Relaxed structures from a DFT study of Si on O's site in GeO2 (P42/mnm)

They can include metastable forms and reference structures, such as a clean host or a free molecule. Learned potentials proposed many of the starting structures, and made any amorphous part.

A periodic cell (Ge78O155Si, charge +2), relaxed in r2SCAN:
234
Lattice="0 13.235 2.8701 -13.235 0 2.8701 8.8233 4.4117 11.4803" pbc="T T T"
O -5.272 0.867 1.438
O -0.891 5.267 1.426
O -0.827 1.033 1.478
Ge -2.316 2.23 1.503
O -3.092 1.341 2.903
O 1.342 1.345 2.852
O -7.497 1.353 2.869
O -5.762 3.067 2.867
O -1.404 3.116 2.889
Ge -4.426 4.425 2.884
Ge -0.026 4.435 2.888
O -3.077 5.761 2.872
O 1.342 5.77 2.863
O -5.761 7.473 2.869
O -1.367 7.477 2.869
Ge -0.029 8.808 2.872
O -1.385 11.81 2.871
O -9.749 0.841 4.279
Ge -6.627 2.208 4.305
Ge -2.215 2.22 4.329
Ge 2.194 2.209 4.308
Ge -11.005 2.264 4.305
O -12.393 3.594 4.305
O -7.97 3.56 4.304
O -3.571 3.552 4.308
O 0.841 3.553 4.298
O -9.681 5.282 4.307
O -5.277 5.27 4.314
O -0.865 5.291 4.315
Ge -11.008 6.643 4.317
Ge -6.606 6.612 4.309
Ge -2.224 6.622 4.313
Ge 2.199 6.614 4.312
O -7.947 7.949 4.293
O -3.565 7.967 4.308
O 0.856 7.971 4.296
O -9.642 9.639 4.32
O -5.281 9.682 4.312
O -0.861 9.687 4.319
Ge -6.626 11.024 4.305
Ge -2.256 10.992 4.326
O -3.562 12.382 4.302
O 0.883 12.169 4.53
O -7.505 1.353 5.73
O -10.178 3.073 5.741
O -5.772 3.062 5.741
O -1.354 3.074 5.748
O 3.052 3.068 5.735
Ge -8.818 4.423 5.743
Ge -4.417 4.405 5.745
Ge -0.005 4.419 5.745
O -7.475 5.759 5.74
O -3.074 5.757 5.745
O 1.341 5.762 5.742
O -5.762 7.472 5.744
O -1.359 7.481 5.742
O 3.059 7.477 5.744
Ge -8.769 8.775 5.743
Ge -4.426 8.815 5.747
O -11.946 10.245 5.74
O -7.479 10.165 5.743
O -10.238 11.892 5.74
O -5.782 11.889 5.74
O -1.391 11.933 5.724
Ge -12.944 12.498 5.741
Ge -8.835 13.231 5.74
Ge -4.439 13.222 5.749
O -10.161 7.479 5.752
Ge -0.002 8.809 5.75
O 1.417 10.071 5.78
O -3.08 10.167 5.759
Ge -0.008 13.241 5.778
Ge -6.632 2.205 7.173
O -3.558 3.546 7.172
O 5.254 3.549 7.173
O -7.975 3.554 7.174
O 0.854 3.558 7.174
O -9.687 5.274 7.174
O -5.272 5.264 7.175
O -0.864 5.276 7.178
O 3.54 5.268 7.173
Ge -6.608 6.602 7.177
Ge -2.213 6.618 7.178
Ge 2.199 6.617 7.181
O -7.948 7.946 7.189
O 0.836 7.941 7.19
O -3.56 7.963 7.178
O -9.644 9.64 7.162
O -5.278 9.682 7.178
O -0.854 9.7 7.17
O 3.563 9.679 7.181
Ge -10.939 10.929 7.232
Ge -6.625 11.024 7.182
Ge -2.21 11.04 7.182
Ge 2.203 11.017 7.194
O -7.995 12.373 7.171
O -3.574 12.372 7.178
O 0.848 12.369 7.191
O -5.291 14.092 7.178
O -0.862 14.111 7.179
O -5.769 3.071 8.607
O -1.349 3.064 8.604
O 3.056 3.063 8.611
Ge -8.833 4.412 8.609
Ge -4.41 4.403 8.6
Ge -0.006 4.415 8.61
Ge 4.386 4.399 8.605
O 5.738 5.747 8.582
O -7.476 5.752 8.609
O -3.072 5.755 8.612
O 1.344 5.757 8.617
O -5.757 7.476 8.605
O -1.364 7.483 8.614
O 3.067 7.476 8.619
Ge -8.812 8.8 8.627
Ge -4.413 8.826 8.609
Ge -0.013 8.824 8.611
Ge 4.399 8.836 8.604
O -7.487 10.168 8.613
O -3.066 10.168 8.608
O 1.343 10.164 8.619
O -10.133 11.849 8.636
O -5.78 11.895 8.608
O -1.359 11.899 8.61
O 3.059 11.888 8.615
Ge -8.836 13.233 8.614
Ge -4.426 13.237 8.612
Ge -0.007 13.237 8.618
Ge 4.4 13.243 8.608
O -3.072 14.582 8.614
O 1.336 14.585 8.606
O -3.559 3.539 10.031
O 0.86 3.563 10.042
O -5.268 5.279 10.039
O 3.554 5.278 10.05
Ge -6.617 6.623 10.025
Ge -2.217 6.619 10.04
Ge 2.191 6.62 10.047
Ge 6.509 6.64 9.981
O 0.847 7.964 10.048
O -5.276 9.7 10.036
O -0.866 9.688 10.045
O 3.541 9.687 10.04
Ge -6.632 11.039 10.046
Ge -2.219 11.032 10.041
Ge 2.193 11.037 10.043
O -7.968 12.389 10.05
O -3.57 12.374 10.044
O 0.855 12.379 10.045
O 5.255 12.385 10.046
O -9.701 14.094 10.037
O -5.285 14.096 10.044
O -0.861 14.1 10.042
O 3.538 14.098 10.04
Ge -2.21 15.439 10.045
Ge 2.195 15.446 10.039
O -0.872 5.269 10.051
O -7.97 7.953 10.054
O -3.57 7.961 10.055
O 5.27 7.997 10.068
Ge -4.417 4.413 11.442
Ge -0.012 4.408 11.475
Ge 4.391 4.409 11.483
O -3.067 5.752 11.497
O 1.329 5.761 11.491
O 5.766 5.784 11.483
O 7.667 7.311 11.482
O -5.81 7.523 11.465
O -1.355 7.483 11.478
O 3.058 7.478 11.482
Ge -4.437 8.846 11.465
Ge 0 8.838 11.476
Ge 4.368 8.856 11.481
O -7.482 10.171 11.483
O -3.069 10.174 11.484
O 1.349 10.171 11.48
O 5.738 10.18 11.479
O -5.772 11.892 11.483
O -1.349 11.898 11.465
O 3.061 11.885 11.477
O 7.467 11.887 11.483
Ge -4.425 13.237 11.478
Ge 0.002 13.242 11.471
Ge 4.386 13.239 11.475
O -7.486 14.587 11.48
O -3.067 14.571 11.471
O 1.344 14.586 11.474
O 5.742 14.581 11.462
O -0.922 5.252 12.939
O -5.237 5.443 12.874
Ge 2.192 6.623 12.918
Ge -2.183 6.674 12.915
O -3.568 8.005 12.917
O 0.851 7.973 12.912
O 5.267 7.999 12.898
O -5.302 9.678 12.927
O -0.859 9.695 12.912
O 3.541 9.687 12.926
Ge 2.203 11.037 12.91
Ge 6.584 11.045 12.914
Ge -6.643 11.05 12.914
Ge -2.191 11.057 12.898
O -3.574 12.356 12.903
O 0.866 12.371 12.902
O 5.253 12.385 12.91
O -5.268 14.111 12.921
O -0.84 14.089 12.902
O 3.538 14.097 12.914
O 7.963 14.098 12.902
Ge -2.2 15.425 12.893
Ge 2.192 15.443 12.912
Ge 6.567 15.405 12.896
Ge -6.624 15.454 12.907
O 5.264 16.794 12.924
O -1.338 7.508 14.35
Ge 0.024 8.858 14.349
O 1.356 10.178 14.349
O -1.338 11.901 14.347
Ge -4.412 13.228 14.341
Ge 0.021 13.22 14.33
O -2.989 14.481 14.31
O -1.306 16.258 14.323
Si -4.416 5.869 14.35
Ge -4.369 8.956 14.351
O -3.04 10.216 14.351
Ge 4.388 13.229 14.352
O 1.342 14.58 14.351
O 5.729 14.565 14.351
O -5.801 16.343 14.367
O 3.047 16.303 14.353
O -3.528 16.578 15.561
Ge -2.114 15.341 15.73
O -3.552 12.387 15.795
O 0.831 16.784 15.789

A periodic cell (Ge78O155Si, charge +4), relaxed in r2SCAN:
234
Lattice="0 13.235 2.8701 -13.235 0 2.8701 8.8233 4.4117 11.4803" pbc="T T T"
O -0.639 1.018 1.225
O -5.254 0.864 1.436
Ge -2.374 2.24 1.466
O -0.887 5.3 1.469
O 1.371 1.363 2.83
O -1.362 3.043 2.825
O -7.468 1.337 2.87
O -3.037 1.296 2.866
O -10.131 3.073 2.869
O -5.757 3.067 2.867
Ge -4.438 4.435 2.886
Ge -0.048 4.417 2.899
Ge -8.766 4.453 2.87
O -7.452 5.773 2.871
O -3.077 5.767 2.867
O -1.368 7.485 2.869
Ge -4.442 8.819 2.876
Ge -0.009 8.811 2.87
O -3.091 10.143 2.869
Ge -0.043 12.848 2.868
O -12.512 3.41 4.111
O -9.673 0.81 4.272
Ge -10.867 2.189 4.32
Ge -6.604 2.201 4.307
Ge -2.208 2.201 4.316
Ge 2.209 2.215 4.309
O -7.961 3.549 4.306
O -3.55 3.545 4.288
O 0.834 3.538 4.276
O -9.666 5.278 4.301
O -5.269 5.272 4.319
O -0.878 5.269 4.306
Ge -6.6 6.622 4.314
Ge -2.223 6.628 4.312
Ge 2.201 6.593 4.311
Ge -10.974 6.657 4.328
O -7.952 7.949 4.306
O 0.853 7.949 4.293
O -3.56 7.97 4.308
O -9.656 9.643 4.318
O -5.266 9.679 4.32
O -0.859 9.692 4.302
Ge -6.612 11 4.311
Ge -2.269 10.968 4.333
O -3.569 12.357 4.301
O 0.916 12.38 4.306
O -10.184 3.102 5.731
O -5.753 3.06 5.741
O -1.347 3.062 5.731
O 3.053 3.077 5.732
Ge -8.789 4.435 5.743
Ge -4.402 4.402 5.745
Ge -0.01 4.412 5.746
O -11.881 5.702 5.696
O 1.341 5.746 5.735
O -7.458 5.76 5.745
O -3.064 5.755 5.741
O -1.351 7.479 5.738
O 3.063 7.463 5.741
Ge 0.001 8.815 5.737
O -11.902 10.193 5.738
O -7.47 10.158 5.75
O 1.354 10.168 5.727
O -10.146 11.86 5.741
O -5.77 11.874 5.745
O -1.346 11.946 5.68
Ge -8.755 13.177 5.741
Ge -4.438 13.199 5.746
O -10.163 7.469 5.766
O -5.752 7.471 5.75
Ge -8.778 8.793 5.751
Ge -4.417 8.802 5.753
O -3.065 10.164 5.772
Ge 0.058 13.235 5.757
O -0.837 14.109 7.139
Ge -6.614 2.204 7.173
O -7.965 3.549 7.174
O -3.544 3.547 7.175
O 0.85 3.554 7.169
O 5.27 3.55 7.18
O -9.676 5.268 7.172
O -5.257 5.265 7.182
O -0.863 5.272 7.176
O 3.56 5.272 7.178
Ge -6.596 6.603 7.186
Ge -2.204 6.616 7.176
Ge 2.202 6.615 7.177
O -7.944 7.941 7.19
O -3.55 7.955 7.185
O 0.854 7.963 7.174
O -9.654 9.643 7.175
O -5.264 9.669 7.184
O -0.849 9.703 7.162
O 3.553 9.674 7.159
Ge -10.959 10.962 7.18
Ge -6.603 11.001 7.19
Ge -2.188 11.046 7.179
Ge 2.213 11.02 7.17
O -7.948 12.355 7.19
O -3.549 12.367 7.173
O 0.869 12.378 7.169
O -5.258 14.089 7.173
O -5.749 3.075 8.615
O -1.343 3.063 8.61
O 3.048 3.06 8.606
Ge -8.819 4.41 8.611
Ge -4.396 4.409 8.606
Ge -0.006 4.415 8.606
Ge 4.379 4.383 8.607
O -7.458 5.743 8.62
O 5.788 5.704 8.617
O -3.058 5.757 8.622
O 1.347 5.756 8.611
O -5.745 7.467 8.626
O -1.353 7.487 8.614
O 3.062 7.478 8.615
Ge -8.806 8.789 8.62
Ge -4.401 8.818 8.612
Ge 0 8.831 8.605
Ge 4.381 8.845 8.597
O -7.474 10.156 8.622
O -3.057 10.161 8.612
O 1.346 10.176 8.602
O -10.164 11.884 8.603
O -5.756 11.879 8.615
O -1.349 11.898 8.607
O 3.063 11.898 8.596
Ge -8.799 13.213 8.621
Ge -4.408 13.225 8.616
Ge -0.005 13.24 8.607
Ge 4.399 13.262 8.6
O -7.48 14.58 8.602
O -3.053 14.568 8.607
O 1.339 14.588 8.592
O -3.533 3.546 10.046
O 0.86 3.547 10.034
O 3.565 5.28 10.049
Ge -6.608 6.606 10.04
Ge -2.193 6.621 10.04
Ge 2.193 6.621 10.044
Ge 6.447 6.652 10.015
O 0.848 7.965 10.047
O -5.278 9.677 10.048
O -0.861 9.684 10.047
O 3.537 9.706 10.031
Ge -6.624 11.035 10.047
Ge -2.216 11.013 10.043
Ge 2.19 11.053 10.03
O 0.854 12.387 10.035
O 5.241 12.404 10.046
O -9.684 14.107 10.021
O -5.263 14.095 10.045
O -0.858 14.101 10.036
O 3.534 14.111 10.029
Ge -2.205 15.438 10.047
Ge 2.188 15.45 10.035
O -5.239 5.279 10.075
O -0.855 5.273 10.061
O -7.959 7.946 10.072
O -3.567 7.947 10.078
O 5.234 8 10.063
O -7.966 12.379 10.056
O -3.56 12.355 10.057
O 5.751 14.582 11.447
Ge -4.35 4.407 11.455
Ge 0.024 4.385 11.464
Ge 4.366 4.371 11.48
O 5.77 5.738 11.481
O -3.039 5.767 11.513
O 1.346 5.753 11.487
O -5.771 7.452 11.527
O -1.361 7.504 11.497
O 3.057 7.483 11.479
O 7.478 7.469 11.48
Ge -4.453 8.827 11.458
Ge 0.022 8.85 11.478
Ge 4.345 8.879 11.479
O -3.056 10.115 11.528
O -7.484 10.172 11.484
O 1.355 10.182 11.474
O 5.755 10.175 11.479
O -5.773 11.901 11.485
O -1.347 11.891 11.456
O 3.056 11.898 11.47
Ge -4.413 13.24 11.482
Ge 0.003 13.249 11.468
Ge 4.364 13.257 11.468
O -7.47 14.59 11.48
O -3.059 14.576 11.483
O 1.342 14.583 11.47
O -0.844 5.215 12.944
Ge -2.052 6.58 12.909
Ge 2.207 6.618 12.915
O 0.858 7.965 12.912
O 5.235 8.002 12.899
O -5.301 9.716 12.882
O -0.844 9.694 12.922
O 3.539 9.706 12.925
Ge -6.681 11.092 12.905
Ge -2.154 11.075 12.894
Ge 2.2 11.054 12.907
Ge 6.551 11.089 12.923
O -3.553 12.367 12.918
O 0.855 12.375 12.902
O 5.243 12.406 12.9
O -5.262 14.11 12.929
O -0.853 14.084 12.915
O 3.542 14.105 12.913
O 7.959 14.099 12.915
Ge -2.187 15.425 12.909
Ge 2.19 15.432 12.908
Ge 6.55 15.383 12.886
Ge -6.604 15.465 12.908
O 5.253 16.773 12.919
O -5.054 5.431 13.117
O -3.697 7.838 13.098
Si -4.265 6.59 14.337
Ge -4.428 9.187 14.349
Ge 0.027 13.23 14.344
O 3.045 16.285 14.35
O 7.366 16.251 14.348
O -2.99 10.21 14.353
O -5.749 11.867 14.352
O -1.327 11.904 14.352
O 3.062 11.894 14.35
Ge -4.403 13.243 14.351
O -3.051 14.58 14.358
O 1.35 14.571 14.351
O -1.334 16.287 14.355
O -5.756 16.354 14.407
O -3.549 12.37 15.789
Ge -2.134 15.377 15.781
O -3.495 16.791 15.78
O 0.875 16.764 15.774

A periodic cell (Ge78O155Si, charge +1, atomic moments summing to 0.7 μB), relaxed in r2SCAN:
234
Lattice="0 13.235 2.8701 -13.235 0 2.8701 8.8233 4.4117 11.4803" pbc="T T T"
O -5.247 0.868 1.422
O -0.871 5.26 1.43
Ge -2.3 2.305 1.495
O -1.075 0.888 1.67
Si -11.768 0.156 2.87
O 1.321 1.337 2.937
O -7.397 1.36 2.868
O -3.168 1.431 2.913
O -10.161 3.072 2.871
O -5.742 3.082 2.873
O -1.392 3.116 2.904
Ge -8.825 4.405 2.872
Ge -4.426 4.44 2.89
Ge 0 4.409 2.872
O -7.485 5.756 2.873
O -3.066 5.762 2.869
O 1.345 5.76 2.862
O -5.773 7.475 2.872
O -1.345 7.475 2.867
Ge -4.419 8.798 2.868
Ge 0.004 8.816 2.869
O -3.078 10.146 2.87
O -9.557 0.855 4.319
Ge -11.018 2.164 4.301
Ge -6.586 2.225 4.323
Ge -2.222 2.214 4.33
Ge 2.209 2.199 4.317
O -12.412 3.518 4.296
O -7.955 3.547 4.308
O -3.557 3.58 4.319
O 0.859 3.557 4.307
O -9.68 5.268 4.309
O -5.278 5.284 4.317
O -0.849 5.283 4.307
Ge -11.024 6.61 4.304
Ge -6.629 6.61 4.306
Ge -2.199 6.612 4.305
Ge 2.209 6.612 4.301
O -7.972 7.96 4.297
O -3.551 7.953 4.306
O 0.868 7.978 4.302
O -9.654 9.707 4.325
O -5.256 9.668 4.307
O -0.85 9.688 4.296
Ge -6.594 10.997 4.308
Ge -2.239 10.987 4.324
O -3.543 12.379 4.317
O 1.016 12.441 4.336
O -10.182 3.045 5.733
O -1.347 3.069 5.748
O 3.072 3.051 5.743
Ge -8.83 4.395 5.738
Ge -4.406 4.423 5.747
Ge 0.005 4.414 5.739
O -7.487 5.759 5.74
O -3.059 5.763 5.74
O 1.345 5.769 5.734
O -10.172 7.484 5.738
O -5.771 7.477 5.737
O -1.347 7.479 5.737
O 3.063 7.489 5.728
Ge -8.8 8.8 5.739
Ge -4.41 8.799 5.744
Ge -0.008 8.811 5.745
O -7.452 10.142 5.741
O -11.862 10.196 5.739
O -1.305 11.849 5.727
O -5.742 11.876 5.737
O -10.337 12.124 5.739
Ge -8.674 13.276 5.74
O -5.746 3.072 5.754
O -3.065 10.157 5.757
O 1.336 10.165 5.761
Ge -4.415 13.242 5.751
Ge 0.007 13.236 5.784
Ge -6.61 2.198 7.181
Ge -2.207 2.21 7.179
O -7.966 3.544 7.172
O -3.549 3.558 7.177
O 0.866 3.555 7.173
O 5.289 3.563 7.178
O -9.69 5.257 7.168
O -5.271 5.275 7.171
O -0.849 5.274 7.173
O 3.53 5.253 7.157
Ge -6.62 6.61 7.168
Ge -2.2 6.612 7.174
Ge 2.208 6.619 7.167
O -7.97 7.963 7.177
O -3.55 7.954 7.177
O 0.86 7.962 7.177
O -9.657 9.71 7.15
O -5.258 9.669 7.175
O -0.859 9.672 7.179
O 3.54 9.686 7.165
Ge -11.019 10.971 7.23
Ge -6.589 11.005 7.176
Ge -2.192 11.028 7.185
Ge 2.208 11.037 7.195
O -7.946 12.327 7.162
O -3.53 12.385 7.172
O 0.855 12.366 7.196
O -5.281 14.077 7.191
O -0.889 14.08 7.202
O -5.751 3.06 8.607
O -1.336 3.065 8.605
O 3.074 3.056 8.61
Ge -8.824 4.404 8.604
Ge -4.411 4.415 8.598
Ge 0.01 4.415 8.605
Ge 4.402 4.417 8.597
O -7.491 5.762 8.595
O -3.058 5.752 8.6
O 1.36 5.757 8.606
O 5.655 5.837 8.565
O -5.765 7.477 8.599
O -1.342 7.47 8.608
O 3.067 7.48 8.605
Ge -8.816 8.828 8.609
Ge -4.403 8.816 8.614
Ge 0.002 8.818 8.614
Ge 4.392 8.843 8.592
O -7.469 10.166 8.61
O -3.06 10.167 8.61
O 1.343 10.169 8.616
O -10.128 11.856 8.63
O -5.745 11.876 8.61
O -1.34 11.878 8.621
O 3.062 11.893 8.619
Ge -8.782 13.212 8.624
Ge -4.406 13.226 8.616
Ge -0.01 13.241 8.626
Ge 4.414 13.238 8.613
O -7.445 14.572 8.616
O -3.076 14.589 8.624
O 1.345 14.578 8.623
O -3.55 3.539 10.028
O 0.887 3.547 10.034
O -5.295 5.256 10.019
O -0.838 5.261 10.047
Ge -6.632 6.62 10.02
Ge -2.199 6.61 10.035
Ge 2.21 6.618 10.038
Ge 6.522 6.713 9.983
O -7.974 7.982 10.034
O -3.553 7.96 10.045
O 0.857 7.955 10.049
O -5.257 9.686 10.043
O 3.537 9.704 10.03
Ge -6.603 11.019 10.047
Ge 2.187 11.039 10.05
O -3.547 12.367 10.049
O 5.269 12.37 10.044
O -9.669 14.083 10.043
O 3.553 14.09 10.048
Ge 2.205 15.437 10.049
O 3.571 5.275 10.051
O 5.228 8.005 10.058
O -0.863 9.667 10.05
Ge -2.206 11.016 10.05
O -7.942 12.37 10.058
O 0.85 12.377 10.052
O -5.265 14.083 10.052
O -0.865 14.095 10.055
Ge -4.401 4.41 11.436
O -3.085 5.745 11.414
O -5.804 7.525 11.445
Ge 0.045 4.389 11.466
Ge 4.401 4.387 11.478
Ge 8.096 4.725 11.479
O 1.39 5.748 11.477
O 5.845 5.7 11.479
O 7.474 7.419 11.48
O -1.356 7.457 11.49
O 3.073 7.497 11.469
Ge -4.411 8.818 11.481
Ge -0.007 8.81 11.485
Ge 4.366 8.886 11.478
O -7.478 10.166 11.479
O -3.063 10.156 11.49
O 1.341 10.165 11.481
O 5.75 10.178 11.479
O -5.75 11.876 11.484
O -1.349 11.88 11.483
O 3.054 11.885 11.483
Ge -4.405 13.227 11.481
Ge -0.008 13.232 11.482
Ge 4.402 13.221 11.475
O -7.473 14.582 11.486
O -3.059 14.578 11.479
O 1.347 14.575 11.482
O 5.757 14.57 11.465
O -5.486 5.298 12.678
O -0.73 5.266 12.899
Ge -2.194 6.575 12.922
Ge 2.236 6.643 12.902
O -3.589 7.925 12.928
O 0.868 7.959 12.915
O 5.23 8.009 12.9
O -5.283 9.668 12.922
O -0.855 9.68 12.917
O 3.537 9.705 12.928
Ge -6.619 11.029 12.912
Ge -2.203 11.023 12.918
Ge 2.184 11.033 12.917
Ge 6.617 11.029 12.915
O -3.551 12.368 12.917
O 0.852 12.373 12.913
O 5.268 12.369 12.911
O -5.269 14.083 12.914
O -0.86 14.085 12.917
O 3.558 14.084 12.913
O 7.974 14.098 12.922
Ge -6.605 15.442 12.911
Ge -2.193 15.441 12.896
Ge 2.215 15.424 12.91
Ge 6.584 15.399 12.897
O 5.279 16.79 12.9
Ge -4.418 13.221 14.345
Ge 0.007 13.233 14.343
O -3.069 14.572 14.328
O 1.357 14.568 14.348
O -1.298 16.264 14.33
O 3.076 16.28 14.35
Ge -4.414 8.818 14.351
O -3.063 10.164 14.353
O -5.76 11.883 14.352
O -1.349 11.895 14.356
O -5.716 16.261 14.365
O 7.405 16.281 14.35
Ge -2.192 15.381 15.73
O -3.544 12.386 15.784
O 0.88 16.737 15.796
O -3.393 16.851 15.753

A periodic cell (Ge78O155Si, charge +3, atomic moments summing to 0.7 μB), relaxed in r2SCAN:
234
Lattice="0 13.235 2.8701 -13.235 0 2.8701 8.8233 4.4117 11.4803" pbc="T T T"
O -5.278 0.862 1.439
O -0.832 0.952 1.434
O -0.898 5.238 1.422
Ge -2.327 2.212 1.497
O -3.091 1.327 2.897
O -7.495 1.359 2.869
O 1.326 1.366 2.866
O -10.19 3.041 2.869
O -5.758 3.063 2.865
O -1.378 3.068 2.87
Ge -4.427 4.421 2.88
Ge -0.024 4.42 2.882
O -3.08 5.757 2.866
O 1.325 5.778 2.859
O -5.764 7.46 2.869
O -1.367 7.453 2.863
Ge -0.072 8.783 2.87
O -9.748 0.828 4.285
Ge -10.989 2.247 4.343
Ge -6.619 2.209 4.305
Ge -2.217 2.213 4.327
Ge 2.199 2.21 4.322
O -12.376 3.57 4.297
O -7.978 3.551 4.299
O -3.563 3.551 4.3
O 0.85 3.56 4.298
O -9.699 5.256 4.302
O -5.277 5.263 4.311
O -0.876 5.272 4.304
Ge -11.007 6.64 4.32
Ge -6.609 6.601 4.307
Ge -2.231 6.61 4.311
Ge 2.203 6.61 4.306
O -7.946 7.949 4.292
O -3.564 7.965 4.306
O 0.879 8.015 4.277
O -9.671 9.62 4.329
O -5.288 9.672 4.312
O -0.875 9.695 4.305
Ge -6.629 11.017 4.307
Ge -2.295 10.981 4.335
O -3.57 12.378 4.301
O 0.977 12.306 4.512
O -7.5 1.361 5.731
O -5.767 3.061 5.739
O -1.35 3.066 5.741
O 3.058 3.062 5.743
Ge -8.814 4.421 5.745
Ge -4.415 4.401 5.742
Ge -0.006 4.418 5.742
O -7.482 5.759 5.739
O -3.074 5.756 5.741
O 1.328 5.777 5.732
O -10.146 7.461 5.75
O -5.766 7.463 5.742
O -1.349 7.479 5.727
O 3.062 7.472 5.739
Ge -8.763 8.766 5.743
Ge -4.435 8.803 5.747
Ge 0.003 8.82 5.742
O -7.494 10.17 5.745
O -12.041 10.412 5.739
O -10.178 11.873 5.74
O -5.781 11.879 5.741
O -1.37 11.913 5.708
Ge -12.942 12.239 5.74
Ge -8.81 13.239 5.741
O -10.164 3.067 5.755
O 1.393 10.129 5.757
O -3.089 10.162 5.768
Ge -4.448 13.215 5.751
Ge -0.012 13.247 5.784
Ge -6.626 2.206 7.177
O -3.553 3.547 7.168
O -7.968 3.556 7.176
O 0.858 3.563 7.17
O 5.263 3.553 7.178
O -9.692 5.264 7.173
O -5.272 5.259 7.173
O -0.865 5.274 7.173
O 3.537 5.264 7.171
Ge -6.606 6.596 7.179
Ge -2.208 6.62 7.167
Ge 2.199 6.619 7.177
O -7.945 7.948 7.192
O -3.56 7.961 7.175
O 0.849 7.962 7.178
O -9.671 9.621 7.154
O -5.287 9.671 7.178
O -0.853 9.7 7.163
O 3.552 9.668 7.177
Ge -6.623 11.018 7.185
Ge -2.206 11.04 7.183
Ge 2.204 11.02 7.201
O -7.979 12.382 7.177
O -3.567 12.371 7.175
O 0.855 12.377 7.188
O -5.291 14.085 7.179
O -0.872 14.099 7.18
Ge -10.886 10.967 7.252
O -5.759 3.068 8.61
O -1.345 3.06 8.601
Ge -8.831 4.408 8.61
Ge -4.404 4.403 8.596
Ge -0.004 4.415 8.604
Ge 4.375 4.394 8.602
O 5.739 5.735 8.586
O -7.48 5.753 8.61
O -3.071 5.759 8.604
O 1.34 5.767 8.61
O -5.754 7.468 8.608
O -1.358 7.485 8.602
O 3.074 7.472 8.615
Ge -8.81 8.793 8.629
Ge -4.414 8.824 8.608
Ge -0.01 8.827 8.608
Ge 4.4 8.836 8.606
O -7.498 10.171 8.614
O -3.068 10.168 8.608
O 1.34 10.169 8.618
O -5.771 11.882 8.611
O -1.356 11.893 8.611
O 3.066 11.883 8.616
Ge -8.812 13.243 8.624
Ge -4.422 13.232 8.615
Ge -0.006 13.232 8.622
Ge 4.406 13.243 8.613
O -3.075 14.58 8.611
O 1.331 14.586 8.609
O -10.099 11.851 8.657
O -3.549 3.552 10.034
O 0.873 3.572 10.035
O -5.274 5.273 10.039
O -0.871 5.27 10.046
O 3.547 5.275 10.047
Ge -6.619 6.618 10.026
Ge -2.213 6.622 10.022
Ge 2.192 6.626 10.041
Ge 6.498 6.624 9.985
O 0.853 7.971 10.044
O -5.284 9.68 10.043
O -0.868 9.685 10.044
O 3.539 9.681 10.039
Ge -6.627 11.033 10.05
Ge -2.222 11.026 10.044
Ge 2.193 11.037 10.045
O -3.565 12.373 10.047
O 0.856 12.378 10.048
O 5.263 12.385 10.049
O -9.698 14.09 10.041
O -5.286 14.089 10.046
O -0.866 14.091 10.043
O 3.532 14.088 10.042
Ge -2.208 15.437 10.041
Ge 2.191 15.441 10.045
O -7.962 7.955 10.06
O -3.564 7.964 10.052
O 5.279 7.993 10.069
O -7.949 12.396 10.058
Ge -4.419 4.422 11.438
Ge 0.01 4.419 11.465
Ge 4.371 4.4 11.481
O -3.08 5.778 11.484
O 1.331 5.771 11.488
O 5.754 5.772 11.482
O 7.677 7.276 11.483
O -5.784 7.477 11.483
O -1.339 7.484 11.457
O 3.061 7.476 11.481
Ge -4.433 8.832 11.47
Ge 0.005 8.842 11.473
Ge 4.367 8.853 11.479
O -7.481 10.17 11.486
O -3.078 10.169 11.493
O 1.346 10.169 11.482
O 5.737 10.177 11.475
O -5.757 11.877 11.491
O -1.347 11.884 11.47
O 3.062 11.874 11.48
Ge -4.422 13.236 11.48
Ge -0.003 13.237 11.473
Ge 4.379 13.228 11.475
O -7.483 14.592 11.483
O -3.071 14.578 11.471
O 1.334 14.586 11.478
O 5.733 14.578 11.453
O 3.057 16.287 11.482
O -0.923 5.242 12.933
O -5.238 5.365 12.92
Ge 2.197 6.626 12.916
Ge -2.156 6.666 12.87
O -3.552 7.974 12.931
O 0.841 7.964 12.915
O 5.276 7.995 12.894
O -5.304 9.649 12.933
O -0.877 9.672 12.919
O 3.54 9.68 12.924
Ge -6.637 11.048 12.917
Ge 2.198 11.03 12.912
Ge 6.579 11.033 12.907
Ge -2.194 11.055 12.901
O -3.558 12.377 12.914
O 0.863 12.369 12.903
O 5.258 12.385 12.91
O -5.269 14.106 12.927
O -0.858 14.075 12.908
O 3.531 14.086 12.914
O 7.947 14.105 12.912
Ge -2.202 15.427 12.886
Ge 2.187 15.436 12.913
Ge 6.527 15.395 12.886
Ge -6.618 15.456 12.908
O 5.256 16.792 12.923
Ge 0.019 8.848 14.349
O 1.347 10.172 14.349
Ge -4.406 13.239 14.347
Ge 0.018 13.213 14.331
O -3.017 14.543 14.332
O -1.272 16.26 14.303
Si -4.441 5.85 14.354
Ge -4.358 8.943 14.353
O -3.057 10.226 14.358
O -5.748 11.874 14.36
O -1.336 11.889 14.352
Ge 4.376 13.216 14.352
O 1.326 14.583 14.354
O 5.712 14.56 14.351
O 7.394 16.234 14.35
O -5.777 16.324 14.384
O 3.045 16.29 14.354
O -3.43 16.72 15.58
Ge -2.062 15.38 15.709
O -3.527 12.433 15.811
O 0.844 16.795 15.785
